Crystal record: TePBr (P3m1)

TePBr was built from TeAsBr (P3m1) by replacing As by P.

Method
r2SCAN+D3(BJ): meta-GGA DFT (VASP), gave the structure
HSE06+D3(BJ): hybrid DFT (VASP), relaxed for itself

Computing times, on virtual CPUs of a shared AMD EPYC server
Method | k-points | One run
r2SCAN+D3(BJ) (VASP) | 8×8×4 | not given
r2SCAN+D4 (VASP) | 8×8×4 | not given
HLE17 (VASP) | 8×8×4 | not given
PBE0 (PySCF) | 4×4×3 | 5.4 min on 1 CPU
HSE06+D3(BJ) (VASP) | 5×5×3 | not given
RPA@r2SCAN (VASP) | n/a | not given
One run is the wall time to compute the 3-atom cell from scratch, at fixed geometry with those k-points, plus any analysis of its bands, orbitals and charges, which differs between methods. Semilocal runs correct the energies, forces and stresses of HSE06+D3(BJ) (VASP) for a coarse k-mesh, and a single run's time leaves them out. The RPA's time for a cell covers about twenty starts of its program, on the primitive cell and several k-meshes, which count as one run.

Spin-orbit coupling is left out of the properties listed below, though the crystal holds Te. The formation energy's elemental references include the Br2 molecule and orthorhombic P. For the thermal conductivity, force constants were fitted to randomly displaced supercells, with k-meshes of their own, for the phonons' Boltzmann equation with three-phonon, four-phonon and isotope scattering. The crystal is perfect, ordered and at its 0 K volume, and conduction and scattering by electrons are left out. With r2SCAN or PBEsol, half of about 90 measured crystals came within a fifth and nine in ten within a factor of 2, not counting the softest and most anharmonic, for which no value is given. Heat that tunnels between modes is added, by Wigner's formula. Where no program gave Born charges under r2SCAN, PBEsol's were used, which in eleven tests changed a value by up to 4%. In about ten layered crystals, r2SCAN with dispersion was typically 40% too high along the layers, and 0.8 to 2.2 times the measured value across them. A learned potential lacks long-range dipole forces, and is typically 10 to 25% from DFT. HSE06+D3(BJ) (VASP): In tests on layered crystals, this functional made a layer's own lattice about 1% too small, and put the layers about 3% too close. The HSE06+D3(BJ) k-mesh is coarse, which can put its gap about 0.05 eV off.

Properties
Property | r2SCAN+D3(BJ) | HSE06+D3(BJ)
Band gap (eV) | 0.90 | 1.19
Formation energy (eV/atom) | −0.148 | −0.126
Volume per atom (Å³) | 26.57 | 24.82
Mean lattice thermal conductivity at 300 K (W/(m K)) | 3.07 | n/a

In r2SCAN+D3(BJ) the gap is indirect; the valence edge is mainly Te p and Br p. PBE0 typically makes a semiconductor's gap 0.5 eV too wide. The hybrid PBE0 in the program PySCF disagrees on the band gap, giving 1.95 eV. Rev-vdW-DF2 in the program VASP disagrees on the mean lattice thermal conductivity at 300 K, giving 4.29 W/(m K).

Stability
At 0 K, r2SCAN+D3(BJ) finds no imaginary vibration at the zone centre. The RPA's numerical error is about 5 meV per atom in a crystal with a clear gap and 15 in one without, or at times three times that, so it doesn't resolve smaller differences. In RPA@r2SCAN (VASP), at the r2SCAN+D3(BJ) geometry, this crystal's formation energy from the elements is −0.090 eV/atom.

Structure
The crystal is trigonal (P3m1). Its primitive cell in extended XYZ format, in Å:
3
Lattice="3.8163 0 0 -1.9082 3.305 0 0 0 6.3201" pbc="T T T"
P 0 0 0.029
Br 1.908 1.102 4.607
Te 0 2.203 1.538